Relaxed structures: Pb2HfTiO6

In Pb2HfTiO6, every Pb atom was replaced by Sr or Sn. Each began in the structure of Pb2HfTiO6, and the atoms and the lattice relaxed within its symmetry.

Pb2HfTiO6 (Amm2), relaxed in r2SCAN (VASP):
{"group": "Amm2", "cell": {"a": 7.959, "b": 5.757, "c": 5.892}, "sites": [["Hf", "2a", 0, 0, 0.5029], ["O", "4c", 0.2603, 0, 0.4636], ["O", "4d", 0, 0.2378, 0.2268], ["O", "4e", 0.5, 0.2488, 0.2192], ["Pb", "4c", 0.2583, 0, 0.0554], ["Ti", "2b", 0.5, 0, 0.5268]]}

Sn2HfTiO6 (Amm2), relaxed in r2SCAN (VASP):
{"group": "Amm2", "cell": {"a": 7.841, "b": 5.767, "c": 5.96}, "sites": [["Hf", "2a", 0, 0, 0.5117], ["O", "4c", 0.2607, 0, 0.4486], ["O", "4d", 0, 0.2309, 0.2211], ["O", "4e", 0.5, 0.2413, 0.2057], ["Sn", "4c", 0.258, 0, 0.0841], ["Ti", "2b", 0.5, 0, 0.5289]]}

Sn2HfTiO6 (Amm2), held on the lattice of Pb2HfTiO6, relaxed in r2SCAN (VASP):
{"group": "Amm2", "cell": {"a": 7.961, "b": 5.756, "c": 5.892}, "sites": [["Hf", "2a", 0, 0, 0.5097], ["O", "4c", 0.2606, 0, 0.4514], ["O", "4d", 0, 0.2303, 0.221], ["O", "4e", 0.5, 0.2406, 0.2062], ["Sn", "4c", 0.2585, 0, 0.0832], ["Ti", "2b", 0.5, 0, 0.5267]]}
